Computed properties of Sr6SnSiNF (F-43m)

This crystal was derived from Ca6Sn2NF (Fm-3m) by replacing 50% of the Sn by Si in an ordered pattern, then replacing Ca by Sr.

r2SCAN: meta-GGA DFT, gave the structure
HSE06: hybrid DFT, relaxed for itself
PBEsol: plane-wave DFT, relaxed for itself
PET-MAD-S 1.6: machine-learned potential, relaxed for itself

Computing times, on virtual CPUs of a shared AMD EPYC server
Method | k-points | One run
r2SCAN | 6×6×6 | 71 s on 1 CPU
PBEsol | 6×6×6 | 45 s on 1 CPU
r2SCAN+SOC | 6×6×6 | 71 s on 2 CPUs
HSE06 | 6×6×6 | 61 s on 8 CPUs
PET-MAD-S 1.6 | n/a | under 1 s on 1 CPU
One run is the wall time to compute the 10-atom cell from scratch, at fixed geometry with those k-points, plus any analysis of its bands, orbitals and charges, which differs between methods.

A machine-learned potential finds that this structure, once disturbed, distorts and gains at least 14 meV per atom.

Property | r2SCAN | HSE06 | PBEsol | PET-MAD-S 1.6
Band gap (eV) | 0.22 | 0.38 | 0.00 | n/a
Formation energy (eV/atom) | −1.220 | −1.095 | −1.113 | −1.231
Volume per atom (Å³) | 27.50 | 27.57 | 26.65 | 27.60
Bulk modulus (GPa) | 42 | 41 | 42 | 41
Harmonic-mean electron mass (m_e) | n/a | 0.075 | n/a | n/a
Harmonic-mean hole mass (m_e) | n/a | 0.08 | n/a | n/a
Shear modulus (GPa) | 35 | 34 | 34 | 32
Debye temperature from elasticity (K) | 310 | 308 | 305 | 296

The r2SCAN gap is so narrow that the bands may be crossed or inverted.

At 0 K, PBEsol finds it unstable, with imaginary vibration at the zone centre (down to 37i cm⁻¹).

data_Sr6SnSiNF
_symmetry_space_group_name_H-M 'F-43m'
_symmetry_Int_Tables_number 216
_cell_length_a 10.322
_cell_length_b 10.322
_cell_length_c 10.322
_cell_angle_alpha 90
_cell_angle_beta 90
_cell_angle_gamma 90
loop_
_atom_site_label
_atom_site_fract_x
_atom_site_fract_y
_atom_site_fract_z
N1 0 0 0
F1 0 0 0.5
Sr1 0 0 0.2425
Si1 0.25 0.25 0.75
Sn1 0.25 0.25 0.25